Relaxed structures: Au2Al2Se3S

In Au2Al2Se3S, every Al atom was replaced by Ga or In. Each began in the structure of Au2Al2Se3S, and the atoms and the lattice relaxed within its symmetry.

Au2Al2Se3S (Pm), relaxed in PBEsol+D3(BJ) (VASP) (doubtful: it relaxed to a cell whose proportions differ from the given one's by over 8%):
{"group": "Pm", "cell": {"a": 4.386, "b": 6.037, "c": 6.621, "beta": 91.65}, "sites": [["Al", "2c", 0.9979, 0.2518, 0.5041], ["Au", "1a", 0.995, 0, 0.0035], ["Au", "1b", 0.9936, 0.5, 0.9906], ["S", "1b", 0.7266, 0.5, 0.6873], ["Se", "1a", 0.3064, 0, 0.7081], ["Se", "1a", 0.6887, 0, 0.3015], ["Se", "1b", 0.2939, 0.5, 0.3008]]}

Au2Ga2Se3S (Pm), relaxed in rVV10 (our DFT code):
{"group": "Pm", "cell": {"a": 4.63, "b": 6.341, "c": 6.859, "beta": 91.79}, "sites": [["Au", "1a", 0.9909, 0, 0.0035], ["Au", "1b", 0.9945, 0.5, 0.9908], ["Ga", "2c", 0.0001, 0.252, 0.5032], ["S", "1b", 0.7428, 0.5, 0.6871], ["Se", "1a", 0.2882, 0, 0.7092], ["Se", "1a", 0.7029, 0, 0.3026], ["Se", "1b", 0.2805, 0.5, 0.3004]]}

Au2Ga2Se3S (Pm), relaxed in r2SCAN+D3(BJ) (our DFT code):
{"group": "Pm", "cell": {"a": 4.637, "b": 6.202, "c": 6.727, "beta": 91.6}, "sites": [["Au", "1a", 0.9921, 0, 0.0033], ["Au", "1b", 0.9961, 0.5, 0.9912], ["Ga", "2c", 0.9992, 0.2519, 0.503], ["S", "1b", 0.748, 0.5, 0.6879], ["Se", "1a", 0.2806, 0, 0.7074], ["Se", "1a", 0.7109, 0, 0.3031], ["Se", "1b", 0.274, 0.5, 0.3014]]}

Au2In2Se3S (Pm), relaxed in rVV10 (our DFT code):
{"group": "Pm", "cell": {"a": 4.602, "b": 6.871, "c": 6.915, "beta": 91.56}, "sites": [["Au", "1a", 0.993, 0, 0.0041], ["Au", "1b", 0.9926, 0.5, 0.9902], ["In", "2c", 0.0013, 0.2514, 0.5035], ["S", "1b", 0.7163, 0.5, 0.7008], ["Se", "1a", 0.3124, 0, 0.7232], ["Se", "1a", 0.681, 0, 0.2891], ["Se", "1b", 0.302, 0.5, 0.2858]]}

Au2In2Se3S (Pm), relaxed in r2SCAN+D3(BJ) (our DFT code):
{"group": "Pm", "cell": {"a": 4.594, "b": 6.746, "c": 6.783, "beta": 91.36}, "sites": [["Au", "1a", 0.9941, 0, 0.0038], ["Au", "1b", 0.9951, 0.5, 0.9905], ["In", "2c", 0.9998, 0.2513, 0.5032], ["S", "1b", 0.7217, 0.5, 0.7016], ["Se", "1a", 0.3047, 0, 0.7208], ["Se", "1a", 0.6886, 0, 0.2897], ["Se", "1b", 0.2961, 0.5, 0.2871]]}

Au2In2Se3S (Pm), relaxed in PBEsol+D3(BJ) (VASP) (doubtful: it relaxed to a cell whose proportions differ from the given one's by over 8%):
{"group": "Pm", "cell": {"a": 4.258, "b": 6.573, "c": 6.739, "beta": 91.52}, "sites": [["Au", "1a", 0.996, 0, 0.0041], ["Au", "1b", 0.9884, 0.5, 0.9904], ["In", "2c", 0.0017, 0.251, 0.5042], ["S", "1b", 0.6926, 0.5, 0.7032], ["Se", "1a", 0.3379, 0, 0.7257], ["Se", "1a", 0.6602, 0, 0.2856], ["Se", "1b", 0.3216, 0.5, 0.2826]]}

Au2Ga2Se3S (Pm), held on the lattice of Au2Al2Se3S, relaxed in HSE06+D3 (VASP):
{"group": "Pm", "cell": {"a": 4.999, "b": 6.164, "c": 6.582, "beta": 91.49}, "sites": [["Au", "1a", 0.9908, 0, 0.0034], ["Au", "1b", 0.9988, 0.5, 0.991], ["Ga", "2c", 0.9989, 0.252, 0.5024], ["S", "1b", 0.7586, 0.5, 0.686], ["Se", "1a", 0.267, 0, 0.7054], ["Se", "1a", 0.7223, 0, 0.3057], ["Se", "1b", 0.2646, 0.5, 0.3036]]}

Au2Ga2Se3S (Pm), held on the lattice of Au2Al2Se3S, relaxed in rVV10 (our DFT code):
{"group": "Pm", "cell": {"a": 4.805, "b": 6.233, "c": 6.777, "beta": 91.85}, "sites": [["Au", "1a", 0.9905, 0, 0.0033], ["Au", "1b", 0.9952, 0.5, 0.9911], ["Ga", "2c", 0, 0.2517, 0.503], ["S", "1b", 0.7448, 0.5, 0.6865], ["Se", "1a", 0.2852, 0, 0.7096], ["Se", "1a", 0.7057, 0, 0.3024], ["Se", "1b", 0.2786, 0.5, 0.3012]]}

Au2Ga2Se3S (Pm), held on the lattice of Au2Al2Se3S, relaxed in r2SCAN+D3(BJ) (our DFT code):
{"group": "Pm", "cell": {"a": 4.853, "b": 6.113, "c": 6.626, "beta": 91.68}, "sites": [["Au", "1a", 0.9917, 0, 0.0031], ["Au", "1b", 0.9967, 0.5, 0.9914], ["Ga", "2c", 0.9992, 0.2517, 0.5027], ["S", "1b", 0.751, 0.5, 0.6868], ["Se", "1a", 0.2764, 0, 0.7075], ["Se", "1a", 0.7148, 0, 0.3032], ["Se", "1b", 0.271, 0.5, 0.3025]]}
